Relaxed structures from a DFT study of interstitial Al in Dy2O3 (Ia-3)

They can include metastable forms and reference structures, such as a clean host or a free molecule. Learned potentials proposed many of the starting structures, and made any amorphous part.

A periodic cell (AlDy32O48, atomic moments summing to 0.5 μB), relaxed in r2SCAN:
81
Lattice="0 0 -10.5989 0 10.5989 0 10.5989 0 0" pbc="T T T"
Dy 5.286 0.051 -10.555
Dy 5.29 5.263 -10.56
Dy 7.978 7.589 -10.583
Dy 2.609 8.337 -10.56
O 3.794 1.401 -9.567
O 6.76 3.872 -9.619
O 1.484 6.682 -9.579
O 9.119 9.23 -9.578
O 9.554 1.511 -9.285
O 1.041 3.816 -9.291
O 6.338 6.789 -9.265
O 9.273 6.335 -9.177
O 4.257 9.12 -9.198
O 6.682 1.062 -9.103
O 3.909 4.234 -9.104
O 1.355 9.592 -9.128
Dy 0.013 7.953 -8.351
Dy 5.292 2.654 -8.321
Dy 7.724 5.199 -8.09
Dy 2.956 0.035 -7.964
Dy 8.313 0.015 -7.986
Dy 2.309 5.308 -7.988
Dy 0.03 2.639 -7.667
Dy 5.345 7.944 -7.582
O 1.361 1.063 -6.784
O 9.284 4.212 -6.838
O 3.928 6.334 -6.805
O 6.723 9.594 -6.792
O 4.211 1.576 -6.699
O 6.404 3.76 -6.721
O 1.014 6.79 -6.718
O 9.64 9.133 -6.737
O 7.062 6.561 -6.628
O 9.115 1.375 -6.394
O 1.518 3.933 -6.408
O 3.715 9.319 -6.365
Dy 8.107 8.132 -5.495
Dy 5.288 0.138 -5.386
Dy 5.426 5.238 -5.433
Dy 2.556 7.663 -5.372
Dy 10.57 0.036 -5.302
Dy 2.631 2.362 -5.305
Dy 8.001 2.974 -5.324
Dy 0.042 5.26 -5.322
Al 5.496 7.869 -4.535
O 6.812 1.38 -4.292
O 3.834 4.042 -4.299
O 9.206 6.645 -4.326
O 1.443 9.254 -4.277
O 9.557 3.814 -3.953
O 1.03 1.517 -3.942
O 6.687 4.212 -3.866
O 9.107 9.502 -3.877
O 3.9 1.142 -3.836
O 1.379 6.351 -3.843
O 4.073 7.121 -3.738
O 5.819 9.38 -3.655
Dy 5.295 2.684 -3.01
Dy 10.585 7.958 -3.029
Dy 2.329 0.009 -2.674
Dy 2.99 5.348 -2.656
Dy 8.221 5.377 -2.729
Dy 7.547 10.598 -2.672
Dy 10.574 2.666 -2.339
Dy 5.277 7.961 -1.905
O 9.201 1.036 -1.557
O 1.381 4.266 -1.561
O 6.324 1.504 -1.397
O 4.239 3.818 -1.404
O 6.682 6.287 -1.384
O 9.542 6.811 -1.428
O 1.03 9.112 -1.405
O 3.864 9.627 -1.369
O 1.483 1.382 -1.08
O 9.085 3.952 -1.088
O 6.816 9.254 -0.96
O 3.758 6.654 -0.939
Dy 10.58 0.007 -0.059
Dy 7.946 2.312 -0.062
Dy 0.016 5.313 -0.085
Dy 2.642 2.995 -0.043

A periodic cell (AlDy32O48, charge +3), relaxed in HSE06:
81
Lattice="0 0 -10.5989 0 10.5989 0 10.5989 0 0" pbc="T T T"
O 3.836 1.369 -9.58
O 6.769 3.917 -9.586
O 1.472 6.695 -9.556
O 9.057 9.18 -9.527
O 6.712 1.095 -9.156
O 0.973 3.819 -9.246
O 6.291 6.774 -9.231
O 4.273 9.106 -9.234
O 3.878 4.238 -9.114
O 9.17 6.257 -9.142
O 9.975 1.113 -8.984
O 1.314 9.63 -9.001
Dy 5.281 2.689 -8.318
Dy 10.54 7.735 -8.34
Dy 2.301 5.292 -7.958
Dy 7.536 5.293 -7.958
Al 0.299 10.591 -7.958
Dy 3.196 10.592 -7.957
Dy 8.108 10.592 -7.957
Dy 10.54 2.849 -7.575
Dy 5.282 7.896 -7.597
O 1.313 0.953 -6.913
O 9.974 9.47 -6.93
O 9.169 4.327 -6.773
O 3.878 6.348 -6.801
O 6.712 9.491 -6.757
O 4.273 1.479 -6.681
O 6.291 3.811 -6.685
O 0.973 6.765 -6.669
O 9.055 1.404 -6.388
O 1.472 3.889 -6.359
O 6.769 6.668 -6.329
O 3.836 9.216 -6.334
Dy 2.685 2.322 -5.304
Dy 7.886 3.008 -5.303
Dy 5.252 5.304 -5.295
Dy 2.602 7.633 -5.31
Dy 5.29 10.588 -5.263
Dy 10.581 5.285 -5.249
Dy 7.867 8.243 -5.233
Dy 10.5 0.123 -5.076
O 6.783 1.358 -4.256
O 3.762 3.916 -4.272
O 9.081 6.666 -4.264
O 1.438 9.276 -4.256
O 1.082 1.563 -3.936
O 9.515 3.774 -3.93
O 4.204 6.806 -3.939
O 6.337 9.055 -3.93
O 3.928 1.037 -3.815
O 6.626 4.263 -3.807
O 1.351 6.349 -3.805
O 9.177 9.533 -3.814
Dy 5.268 2.671 -2.999
Dy 10.59 7.908 -3.005
Dy 2.963 5.292 -2.658
Dy 8.247 5.292 -2.658
Dy 2.34 10.592 -2.658
Dy 7.551 10.592 -2.658
Dy 10.59 2.676 -2.311
Dy 5.268 7.914 -2.317
O 9.177 1.051 -1.502
O 1.351 4.236 -1.511
O 6.626 6.323 -1.509
O 3.929 9.548 -1.5
O 6.336 1.53 -1.386
O 4.203 3.779 -1.377
O 9.514 6.81 -1.386
O 1.081 9.022 -1.379
O 1.438 1.308 -1.06
O 9.081 3.918 -1.052
O 6.783 9.226 -1.06
O 3.762 6.668 -1.044
Dy 10.499 10.462 -0.24
Dy 7.866 2.341 -0.084
Dy 10.581 5.299 -0.067
Dy 5.291 10.595 -0.052
Dy 2.603 2.952 -0.006
Dy 5.251 5.281 -0.021
Dy 7.887 7.577 -0.013
Dy 2.685 8.262 -0.012

A periodic cell (AlDy32O48, charge +1), relaxed in HSE06:
81
Lattice="0 0 -10.5989 0 10.5989 0 10.5989 0 0" pbc="T T T"
Dy 5.388 -0.001 -10.572
Dy 5.282 5.28 -10.597
Dy 7.86 7.506 -10.575
Dy 2.662 3.05 -10.445
Al 0.98 0.98 -9.625
O 4.011 1.424 -9.617
O 6.838 3.947 -9.566
O 1.509 6.805 -9.514
O 8.964 9.123 -9.51
O 9.774 1.25 -9.445
O 1.154 9.774 -9.359
O 0.988 4.011 -9.182
O 6.284 6.775 -9.205
O 4.213 9.164 -9.198
O 6.805 1.09 -9.094
O 3.926 4.276 -9.061
O 9.242 6.369 -9.085
Dy 5.377 2.681 -8.296
Dy 10.579 7.985 -8.281
Dy 3.049 0.16 -7.942
Dy 7.632 5.313 -7.927
Dy 2.308 5.377 -7.924
Dy 8.337 10.593 -7.925
Dy 0.158 2.661 -7.556
Dy 5.288 7.979 -7.598
O 9.256 4.258 -6.812
O 3.943 6.378 -6.77
O 6.693 9.582 -6.807
O 4.276 1.544 -6.679
O 6.378 3.835 -6.662
O 1.038 6.837 -6.658
O 1.422 0.987 -6.594
O 9.586 9.126 -6.618
O 9.162 1.406 -6.39
O 1.544 3.926 -6.329
O 6.804 6.7 -6.342
O 3.792 9.256 -6.346
Dy 5.279 0.008 -5.322
Dy 7.978 3.007 -5.316
Dy 0.008 5.281 -5.325
Dy 5.316 5.315 -5.289
Dy 2.677 7.631 -5.292
Dy 7.944 8.293 -5.299
Dy 10.597 0.032 -5.216
Dy 2.68 2.309 -5.228
O 6.774 1.4 -4.32
O 9.095 6.643 -4.292
O 3.834 3.943 -4.227
O 1.52 9.242 -4.237
O 6.312 9.096 -3.962
O 9.581 3.797 -3.912
O 4.263 6.804 -3.905
O 3.946 1.039 -3.767
O 1.09 1.51 -3.799
O 6.699 4.263 -3.8
O 1.4 6.284 -3.831
O 9.227 9.54 -3.696
Dy 0.029 7.86 -3.1
Dy 5.311 2.677 -2.973
Dy 7.504 0.03 -2.744
Dy 8.292 5.306 -2.66
Dy 3.006 5.288 -2.626
Dy 2.323 10.579 -2.62
Dy 10.592 2.679 -2.267
Dy 5.304 7.945 -2.312
O 9.121 1.095 -1.639
O 6.643 6.314 -1.509
O 1.096 8.963 -1.484
O 3.986 9.586 -1.478
O 6.368 1.52 -1.362
O 1.406 4.213 -1.442
O 9.54 6.909 -1.378
O 4.258 3.793 -1.348
O 6.907 9.227 -1.065
O 9.126 3.986 -1.019
O 3.796 6.693 -1.023
O 1.246 1.155 -0.832
Dy 10.06 10.057 -0.547
Dy 7.985 2.323 -0.024
Dy 0.032 5.388 -0.008
Dy 2.68 8.338 -0.011

A periodic cell (AlDy32O48, net moment 1 μB), relaxed in HSE06:
81
Lattice="0 0 -10.5989 0 10.5989 0 10.5989 0 0" pbc="T T T"
Dy 5.355 0.002 -10.573
Dy 2.673 3.052 -10.437
Al 0.985 0.986 -9.619
O 4.008 1.442 -9.59
O 6.843 3.948 -9.571
O 1.511 6.79 -9.516
O 8.969 9.139 -9.494
O 9.773 1.303 -9.404
O 1.2 9.773 -9.301
O 1.014 4.008 -9.163
O 6.319 6.81 -9.239
O 4.201 9.169 -9.189
O 6.79 1.089 -9.092
O 3.945 4.298 -9.054
O 9.247 6.377 -9.11
Dy 5.383 2.689 -8.29
Dy 10.581 7.986 -8.295
Dy 7.639 5.331 -7.952
Dy 8.335 0.003 -7.934
Dy 3.051 0.168 -7.932
Dy 2.314 5.383 -7.915
Dy 0.167 2.673 -7.553
Dy 5.288 7.979 -7.613
O 9.259 4.277 -6.808
O 3.94 6.387 -6.766
O 6.685 9.586 -6.816
O 4.297 1.55 -6.66
O 6.387 3.839 -6.664
O 1.034 6.842 -6.656
O 9.59 9.129 -6.662
O 1.441 1.015 -6.597
O 9.169 1.416 -6.403
O 6.79 6.692 -6.367
O 1.55 3.945 -6.307
O 3.795 9.259 -6.328
Dy 5.301 0.005 -5.3
Dy 7.978 2.991 -5.315
Dy 0.005 5.305 -5.303
Dy 5.315 5.315 -5.289
Dy 2.652 7.639 -5.274
Dy 7.942 8.297 -5.333
Dy 0.002 0.031 -5.249
Dy 2.689 2.315 -5.222
O 6.81 1.366 -4.285
O 9.064 6.645 -4.294
O 3.838 3.94 -4.217
O 1.495 9.247 -4.227
O 6.31 9.064 -3.96
O 9.586 3.788 -3.92
O 4.237 6.79 -3.913
O 9.19 9.562 -3.878
O 3.948 1.034 -3.762
O 1.089 1.512 -3.814
O 6.691 4.237 -3.814
O 1.366 6.319 -3.794
Dy 5.33 2.652 -2.965
Dy 10.526 7.925 -3.048
Dy 8.296 5.271 -2.662
Dy 7.556 10.526 -2.68
Dy 2.991 5.289 -2.626
Dy 2.309 10.582 -2.618
Dy 0.002 2.671 -2.269
Dy 5.271 7.942 -2.308
O 9.138 1.111 -1.636
O 6.644 6.31 -1.54
O 1.111 8.969 -1.466
O 3.942 9.59 -1.475
O 6.377 1.495 -1.357
O 1.415 4.201 -1.435
O 9.562 6.727 -1.414
O 4.276 3.796 -1.345
O 9.129 3.943 -1.015
O 3.788 6.685 -1.018
O 6.726 9.191 -1.042
O 1.303 1.2 -0.832
Dy 10.092 10.092 -0.513
Dy 7.924 7.557 -0.078
Dy 7.986 2.309 -0.023
Dy 5.305 5.302 -0.001
Dy 0.031 5.356 -0.004
Dy 2.67 8.336 -0.003

A periodic cell (AlDy32O48, charge -1), relaxed in HSE06:
81
Lattice="0 0 -10.5989 0 10.5989 0 10.5989 0 0" pbc="T T T"
Dy 2.629 2.966 -10.587
Dy 5.23 5.326 -10.591
Dy 2.637 8.346 -10.58
O 3.915 1.416 -9.616
O 6.761 3.959 -9.583
O 9.055 9.187 -9.621
O 1.442 6.762 -9.521
O 9.446 1.68 -9.327
O 1.672 10.006 -9.343
O 1.021 3.833 -9.24
O 6.332 6.768 -9.216
O 4.373 9.048 -9.242
O 6.688 1.041 -9.108
O 3.895 4.263 -9.096
O 9.187 6.282 -9.104
Dy 5.332 2.675 -8.326
Dy 10.473 7.879 -8.174
Dy 2.254 5.295 -7.943
Dy 7.577 5.28 -7.942
Dy 3.417 10.572 -7.914
Dy 8.353 10.571 -7.934
Al 0.826 10.392 -7.794
Dy 10.526 2.668 -7.652
Dy 5.344 7.909 -7.564
O 1.639 1.279 -7.154
O 9.189 4.259 -6.781
O 3.867 6.358 -6.82
O 6.668 9.559 -6.776
O 6.314 3.816 -6.675
O 0.943 6.668 -6.67
O 4.4 1.531 -6.624
O 9.304 8.843 -6.571
O 9.067 1.372 -6.281
O 1.464 3.914 -6.322
O 6.747 6.611 -6.318
O 3.988 9.198 -6.241
Dy 2.514 7.734 -5.438
Dy 2.652 2.291 -5.343
Dy 7.91 2.998 -5.296
Dy 5.201 5.295 -5.307
Dy 10.576 5.256 -5.263
Dy 5.377 0.011 -5.239
Dy 7.842 8.181 -5.203
Dy 10.493 10.451 -5.247
O 3.736 3.914 -4.261
O 6.813 1.397 -4.194
O 9.067 6.617 -4.197
O 1.45 9.208 -4.143
O 1.006 1.463 -4.031
O 4.205 6.825 -3.958
O 9.489 3.778 -3.917
O 6.31 9.124 -3.86
O 3.901 1.049 -3.798
O 6.597 4.267 -3.801
O 1.343 6.354 -3.82
O 9.192 9.485 -3.754
Dy 5.252 2.656 -2.984
Dy 10.582 7.907 -2.941
Dy 2.954 5.33 -2.678
Dy 2.28 0.006 -2.641
Dy 8.23 5.277 -2.638
Dy 7.602 10.596 -2.629
Dy 10.589 2.656 -2.346
Dy 5.236 7.947 -2.317
O 9.207 1.082 -1.547
O 1.354 4.271 -1.512
O 6.604 6.336 -1.508
O 3.904 9.568 -1.492
O 6.31 1.488 -1.398
O 4.219 3.815 -1.37
O 9.506 6.772 -1.357
O 0.99 9.097 -1.327
O 1.461 1.406 -1.1
O 9.103 3.943 -1.066
O 6.791 9.204 -1.06
O 3.736 6.689 -1.043
Dy 10.516 0.049 -0.007
Dy 7.898 2.365 -0.048
Dy 10.591 5.312 -0.009
Dy 7.913 7.576 -0.003
Dy 5.347 10.598 -0.029

A periodic cell (AlDy32O48, charge +2, net moment 1 μB), relaxed in HSE06:
81
Lattice="0 0 -10.5989 0 10.5989 0 10.5989 0 0" pbc="T T T"
Dy 2.661 8.26 -10.58
O 3.871 1.376 -9.585
O 6.795 3.933 -9.576
O 1.435 6.7 -9.535
O 9.068 9.171 -9.547
O 0.985 3.815 -9.252
O 6.739 1.087 -9.153
O 9.157 6.19 -9.241
O 6.288 6.79 -9.219
O 4.278 9.11 -9.233
O 3.89 4.234 -9.108
O 9.984 1.119 -8.999
O 1.355 9.669 -9.037
Dy 5.318 2.705 -8.314
Dy 10.417 7.701 -8.252
Al 0.355 0.021 -7.991
Dy 3.219 0.008 -7.96
Dy 2.3 5.304 -7.963
Dy 8.133 10.559 -7.951
Dy 7.572 5.382 -7.899
Dy 10.542 2.848 -7.58
Dy 5.27 7.898 -7.584
O 10.046 9.54 -6.954
O 1.345 0.993 -6.933
O 9.159 4.292 -6.778
O 3.872 6.341 -6.798
O 6.692 9.507 -6.762
O 4.289 1.495 -6.678
O 6.303 3.825 -6.677
O 1.048 6.774 -6.671
O 9.052 1.404 -6.383
O 1.457 3.906 -6.36
O 6.649 6.661 -6.253
O 3.834 9.226 -6.331
Dy 2.676 2.327 -5.317
Dy 7.889 2.999 -5.302
Dy 5.214 5.273 -5.29
Dy 10.529 5.352 -5.303
Dy 2.609 7.637 -5.305
Dy 7.908 8.171 -5.311
Dy 5.308 10.578 -5.256
Dy 10.498 0.121 -5.09
O 1.441 9.278 -4.256
O 6.782 1.358 -4.246
O 3.736 3.897 -4.242
O 9.055 6.659 -4.205
O 1.088 1.555 -3.947
O 9.517 3.789 -3.944
O 4.192 6.793 -3.925
O 6.333 9.055 -3.937
O 3.926 1.038 -3.818
O 6.614 4.248 -3.798
O 1.337 6.351 -3.811
O 9.181 9.524 -3.841
Dy 5.265 2.661 -2.984
Dy 10.583 7.91 -3.004
Dy 2.348 10.587 -2.661
Dy 7.563 10.571 -2.679
Dy 2.953 5.295 -2.649
Dy 8.24 5.276 -2.647
Dy 10.593 2.676 -2.333
Dy 5.271 7.914 -2.324
O 9.186 1.044 -1.513
O 1.366 4.212 -1.52
O 6.622 6.32 -1.501
O 3.93 9.543 -1.49
O 6.35 1.524 -1.38
O 4.212 3.784 -1.364
O 9.518 6.805 -1.398
O 1.087 9.017 -1.387
O 1.446 1.305 -1.068
O 9.1 3.903 -1.064
O 6.789 9.221 -1.07
O 3.756 6.669 -1.027
Dy 10.503 10.452 -0.247
Dy 7.883 2.345 -0.073
Dy 0.003 5.309 -0.08
Dy 5.31 10.585 -0.051
Dy 2.612 2.943 -0.001
Dy 5.263 5.285 0
Dy 7.895 7.568 -0.017

A periodic cell (AlDy32O48, charge +3), relaxed in DD-RSH-CAM:
81
Lattice="0 0 -10.5989 0 10.5989 0 10.5989 0 0" pbc="T T T"
O 3.838 1.369 -9.577
O 6.768 3.917 -9.583
O 1.471 6.699 -9.553
O 9.063 9.181 -9.523
O 6.717 1.098 -9.158
O 0.976 3.821 -9.246
O 6.293 6.771 -9.23
O 4.266 9.107 -9.233
O 3.877 4.234 -9.115
O 9.171 6.263 -9.144
O 9.984 1.098 -8.968
O 1.302 9.639 -8.991
Dy 5.281 2.687 -8.317
Dy 10.54 7.739 -8.336
Dy 2.302 5.292 -7.957
Dy 7.54 5.294 -7.957
Al 0.3 10.591 -7.957
Dy 3.193 10.592 -7.957
Dy 8.112 10.591 -7.958
Dy 10.541 2.845 -7.578
Dy 5.284 7.899 -7.599
O 1.301 0.945 -6.923
O 9.983 9.487 -6.945
O 9.17 4.32 -6.772
O 3.878 6.351 -6.801
O 6.716 9.489 -6.753
O 4.267 1.478 -6.682
O 6.293 3.813 -6.687
O 0.976 6.763 -6.669
O 9.061 1.404 -6.392
O 1.472 3.885 -6.362
O 6.767 6.668 -6.331
O 3.838 9.215 -6.338
Dy 2.684 2.322 -5.304
Dy 7.886 3.007 -5.304
Dy 5.25 5.303 -5.296
Dy 10.582 5.283 -5.251
Dy 2.603 7.633 -5.308
Dy 5.29 10.588 -5.264
Dy 7.863 8.237 -5.228
Dy 10.503 0.12 -5.081
O 6.781 1.359 -4.254
O 3.762 3.915 -4.271
O 9.085 6.667 -4.262
O 1.436 9.274 -4.253
O 1.083 1.558 -3.938
O 9.513 3.775 -3.929
O 4.203 6.803 -3.937
O 6.337 9.059 -3.928
O 3.926 1.038 -3.818
O 6.626 4.26 -3.809
O 1.35 6.35 -3.808
O 9.176 9.531 -3.82
Dy 5.265 2.669 -3.001
Dy 10.59 7.909 -3.004
Dy 2.96 5.292 -2.658
Dy 8.246 5.292 -2.659
Dy 2.341 10.591 -2.658
Dy 7.552 10.592 -2.657
Dy 10.591 2.675 -2.312
Dy 5.265 7.916 -2.316
O 9.176 1.054 -1.497
O 1.351 4.234 -1.508
O 6.627 6.326 -1.506
O 3.926 9.547 -1.496
O 6.336 1.526 -1.389
O 4.202 3.781 -1.379
O 9.511 6.808 -1.387
O 1.081 9.027 -1.377
O 1.437 1.31 -1.063
O 9.084 3.917 -1.054
O 6.781 9.225 -1.062
O 3.763 6.669 -1.046
Dy 10.501 10.466 -0.235
Dy 7.862 2.345 -0.089
Dy 10.582 5.301 -0.066
Dy 5.293 10.596 -0.05
Dy 2.603 2.952 -0.007
Dy 5.25 5.281 -0.02
Dy 7.886 7.579 -0.011
Dy 2.684 8.262 -0.013

A periodic cell (AlDy32O48, charge +1), relaxed in DD-RSH-CAM:
81
Lattice="0 0 -10.5989 0 10.5989 0 10.5989 0 0" pbc="T T T"
Dy 5.389 0.001 -10.572
Dy 5.282 5.277 -10.596
Dy 7.859 7.505 -10.575
Dy 2.66 3.046 -10.439
Al 0.968 0.968 -9.636
O 4.015 1.423 -9.616
O 6.84 3.946 -9.563
O 9.786 1.237 -9.451
O 1.508 6.811 -9.512
O 8.967 9.121 -9.513
O 1.15 9.786 -9.37
O 0.989 4.014 -9.182
O 6.286 6.772 -9.204
O 4.208 9.168 -9.197
O 6.81 1.093 -9.096
O 3.927 4.276 -9.061
O 9.241 6.375 -9.088
Dy 5.377 2.681 -8.295
Dy 10.579 7.989 -8.281
Dy 3.044 0.166 -7.945
Dy 7.635 5.313 -7.927
Dy 2.309 5.377 -7.924
Dy 8.339 10.591 -7.927
Dy 0.163 2.659 -7.56
Dy 5.288 7.979 -7.599
O 9.257 4.252 -6.811
O 3.942 6.381 -6.767
O 6.694 9.581 -6.805
O 4.275 1.544 -6.679
O 6.381 3.838 -6.663
O 1.041 6.839 -6.659
O 1.421 0.989 -6.59
O 9.584 9.13 -6.619
O 9.165 1.407 -6.395
O 3.792 9.257 -6.353
O 1.544 3.927 -6.329
O 6.802 6.701 -6.345
Dy 5.276 0.009 -5.322
Dy 7.979 3.006 -5.316
Dy 0.008 5.282 -5.327
Dy 5.317 5.316 -5.288
Dy 2.677 7.635 -5.292
Dy 7.944 8.29 -5.3
Dy 0 0.033 -5.215
Dy 2.68 2.31 -5.229
O 6.771 1.401 -4.318
O 9.098 6.644 -4.289
O 3.837 3.942 -4.224
O 1.517 9.241 -4.23
O 6.315 9.098 -3.961
O 9.58 3.799 -3.91
O 4.259 6.802 -3.904
O 3.945 1.042 -3.766
O 1.093 1.508 -3.794
O 6.7 4.259 -3.801
O 1.401 6.286 -3.834
O 9.226 9.537 -3.697
Dy 0.03 7.859 -3.101
Dy 5.312 2.677 -2.969
Dy 7.504 0.03 -2.745
Dy 8.29 5.305 -2.659
Dy 3.006 5.288 -2.625
Dy 2.324 10.579 -2.616
Dy 10.59 2.678 -2.265
Dy 5.303 7.946 -2.314
O 9.12 1.092 -1.637
O 6.643 6.316 -1.506
O 1.093 8.966 -1.485
O 3.985 9.585 -1.475
O 6.374 1.518 -1.363
O 1.406 4.208 -1.438
O 9.537 6.907 -1.378
O 4.252 3.793 -1.347
O 6.906 9.225 -1.067
O 9.129 3.986 -1.021
O 3.799 6.695 -1.024
O 1.234 1.151 -0.819
Dy 10.055 10.053 -0.551
Dy 7.989 2.323 -0.024
Dy 0.033 5.389 -0.005
Dy 2.678 8.339 -0.013

A periodic cell (AlDy32O48, net moment 1 μB), relaxed in DD-RSH-CAM:
81
Lattice="0 0 -10.5989 0 10.5989 0 10.5989 0 0" pbc="T T T"
Dy 5.356 0.003 -10.574
Dy 2.672 3.049 -10.435
Al 0.978 0.979 -9.626
O 4.011 1.442 -9.587
O 6.843 3.947 -9.568
O 1.51 6.794 -9.513
O 8.973 9.139 -9.496
O 9.786 1.291 -9.409
O 1.195 9.786 -9.313
O 1.017 4.011 -9.163
O 6.322 6.807 -9.238
O 4.195 9.173 -9.188
O 6.794 1.091 -9.094
O 3.945 4.296 -9.056
O 9.246 6.383 -9.112
Dy 5.383 2.69 -8.288
Dy 10.582 7.99 -8.295
Dy 7.642 5.331 -7.952
Dy 8.337 0.002 -7.936
Dy 3.048 0.17 -7.932
Dy 2.317 5.383 -7.915
Dy 0.168 2.672 -7.556
Dy 5.289 7.979 -7.616
O 9.259 4.272 -6.807
O 3.939 6.391 -6.764
O 6.686 9.585 -6.815
O 4.296 1.549 -6.66
O 6.391 3.842 -6.665
O 1.036 6.842 -6.658
O 9.588 9.132 -6.664
O 1.441 1.018 -6.594
O 9.172 1.417 -6.409
O 6.788 6.693 -6.371
O 1.548 3.945 -6.309
O 3.797 9.26 -6.333
Dy 5.301 0.006 -5.3
Dy 7.978 2.989 -5.315
Dy 0.005 5.305 -5.303
Dy 5.315 5.315 -5.289
Dy 2.652 7.642 -5.274
Dy 7.941 8.296 -5.334
Dy 0.003 0.031 -5.249
Dy 2.689 2.317 -5.221
O 6.806 1.367 -4.282
O 9.066 6.645 -4.292
O 3.841 3.939 -4.213
O 1.493 9.246 -4.222
O 6.311 9.066 -3.959
O 9.584 3.789 -3.918
O 4.233 6.788 -3.912
O 9.189 9.561 -3.884
O 3.946 1.037 -3.762
O 1.091 1.51 -3.81
O 6.692 4.234 -3.816
O 1.366 6.322 -3.798
Dy 5.33 2.652 -2.962
Dy 10.525 7.924 -3.047
Dy 8.295 5.27 -2.663
Dy 7.557 10.525 -2.681
Dy 2.988 5.289 -2.626
Dy 2.309 10.582 -2.614
Dy 0.001 2.668 -2.268
Dy 5.269 7.942 -2.309
O 9.138 1.109 -1.632
O 6.645 6.312 -1.539
O 1.109 8.973 -1.466
O 3.94 9.588 -1.473
O 6.383 1.493 -1.358
O 1.416 4.196 -1.432
O 9.561 6.721 -1.415
O 4.271 3.798 -1.345
O 9.132 3.94 -1.016
O 3.788 6.686 -1.02
O 6.72 9.19 -1.044
O 1.292 1.196 -0.819
Dy 10.092 10.093 -0.512
Dy 7.923 7.558 -0.079
Dy 7.99 2.309 -0.022
Dy 5.305 5.301 0
Dy 0.03 5.356 -0.002
Dy 2.668 8.337 -0.004

A periodic cell (AlDy32O48, charge -1), relaxed in DD-RSH-CAM:
81
Lattice="0 0 -10.5989 0 10.5989 0 10.5989 0 0" pbc="T T T"
Dy 2.628 2.963 -10.587
Dy 5.23 5.327 -10.592
Dy 2.635 8.349 -10.575
O 3.921 1.417 -9.611
O 6.758 3.96 -9.58
O 9.057 9.183 -9.619
O 1.439 6.762 -9.518
O 9.437 1.68 -9.327
O 1.669 10.012 -9.333
O 1.023 3.833 -9.239
O 6.336 6.766 -9.215
O 4.373 9.051 -9.241
O 6.687 1.044 -9.111
O 3.894 4.261 -9.098
O 9.186 6.285 -9.106
Dy 5.333 2.678 -8.325
Dy 10.474 7.88 -8.171
Dy 2.255 5.295 -7.944
Dy 7.58 5.28 -7.942
Dy 3.422 10.573 -7.913
Dy 8.352 10.572 -7.936
Al 0.838 10.399 -7.803
Dy 10.525 2.664 -7.654
Dy 5.344 7.908 -7.565
O 1.634 1.265 -7.155
O 9.188 4.255 -6.78
O 3.867 6.359 -6.818
O 6.67 9.556 -6.774
O 6.317 3.818 -6.675
O 0.945 6.663 -6.671
O 4.398 1.529 -6.625
O 9.303 8.85 -6.571
O 9.069 1.374 -6.281
O 1.459 3.906 -6.328
O 6.747 6.611 -6.321
O 3.996 9.198 -6.244
Dy 2.516 7.736 -5.438
Dy 2.649 2.288 -5.345
Dy 7.91 2.998 -5.294
Dy 5.202 5.294 -5.306
Dy 10.577 5.255 -5.264
Dy 10.495 10.449 -5.253
Dy 5.377 0.01 -5.238
Dy 7.845 8.182 -5.205
O 3.737 3.911 -4.259
O 6.81 1.398 -4.191
O 9.071 6.62 -4.195
O 1.448 9.208 -4.137
O 1.008 1.458 -4.03
O 4.202 6.821 -3.956
O 9.487 3.783 -3.916
O 6.316 9.124 -3.861
O 3.9 1.051 -3.801
O 6.598 4.263 -3.803
O 1.343 6.356 -3.821
O 9.192 9.485 -3.758
Dy 5.25 2.657 -2.982
Dy 10.583 7.909 -2.939
Dy 2.952 5.33 -2.677
Dy 2.281 0.005 -2.64
Dy 8.228 5.28 -2.639
Dy 7.605 10.596 -2.63
Dy 10.588 2.656 -2.348
Dy 5.236 7.947 -2.319
O 9.205 1.085 -1.543
O 1.355 4.267 -1.509
O 6.604 6.339 -1.506
O 3.903 9.565 -1.489
O 6.313 1.487 -1.4
O 4.215 3.817 -1.371
O 9.504 6.769 -1.358
O 0.992 9.103 -1.324
O 1.456 1.406 -1.102
O 9.104 3.943 -1.071
O 6.789 9.203 -1.064
O 3.736 6.693 -1.045
Dy 5.347 0 -0.032
Dy 10.514 0.053 -0.005
Dy 7.896 2.368 -0.049
Dy 10.59 5.311 -0.009
Dy 7.913 7.577 -0.005
